Relaxed structures: MgNiO2

Biaxial strain was applied to MgNiO2 in the (001) plane. Positive strain is tensile. Indices refer to the conventional cell of the ordered crystal (C2/m). On the cubic axes of the simpler crystal in which Mg and Ni aren't told apart, (001) is of the type {511}. The atoms and the rest of the lattice relaxed, so that the only stress is the imposed one.

MgNiO2 (C2/m), -0.75% biaxial strain in the (001) plane, spin-polarized, relaxed in PBE (doubtful):
{"group": "C2/m", "cell": {"a": 15.378, "b": 2.971, "c": 5.165, "beta": 109.0}, "sites": [["Mg", "2c", 0, 0, 0.5], ["Mg", "4i", 0.1651, 0, 0.3273], ["Ni", "2b", 0, 0.5, 0], ["Ni", "4i", 0.1674, 0.5, 0.8321], ["O", "4i", 0.083, 0, 0.915], ["O", "4i", 0.0832, 0.5, 0.4146], ["O", "4i", 0.2499, 0.5, 0.2514]]}

MgNiO2 (C2/m), +0.75% biaxial strain in the (001) plane, spin-polarized, relaxed in PBE (doubtful):
{"group": "C2/m", "cell": {"a": 15.572, "b": 3.016, "c": 5.126, "beta": 109.0}, "sites": [["Mg", "2c", 0, 0, 0.5], ["Mg", "4i", 0.1651, 0, 0.002], ["Ni", "2b", 0, 0.5, 0], ["Ni", "4i", 0.1673, 0.5, 0.5022], ["O", "4i", 0.083, 0, 0.2507], ["O", "4i", 0.0833, 0.5, 0.7516], ["O", "4i", 0.25, 0.5, 0.2491]]}

MgNiO2 (C2/m), +1.5% biaxial strain in the (001) plane, spin-polarized, relaxed in PBE (doubtful):
{"group": "C2/m", "cell": {"a": 15.613, "b": 3.039, "c": 5.109, "beta": 108.43}, "sites": [["Mg", "2c", 0, 0, 0.5], ["Mg", "4i", 0.1651, 0, 0.0016], ["Ni", "2b", 0, 0.5, 0], ["Ni", "4i", 0.1674, 0.5, 0.502], ["O", "4i", 0.0829, 0, 0.2505], ["O", "4i", 0.0833, 0.5, 0.7515], ["O", "4i", 0.25, 0.5, 0.2495]]}

MgNiO2 (C2/m), +1.5% biaxial strain in the (001) plane, other dimensions held, spin-polarized, relaxed in PBE (doubtful):
{"group": "C2/m", "cell": {"a": 15.672, "b": 3.039, "c": 5.153, "beta": 108.88}, "sites": [["Mg", "2c", 0, 0, 0.5], ["Mg", "4i", 0.165, 0, 0.002], ["Ni", "2b", 0, 0.5, 0], ["Ni", "4i", 0.1674, 0.5, 0.5022], ["O", "4i", 0.0829, 0, 0.2506], ["O", "4i", 0.0833, 0.5, 0.7517], ["O", "4i", 0.25, 0, 0.7504]]}
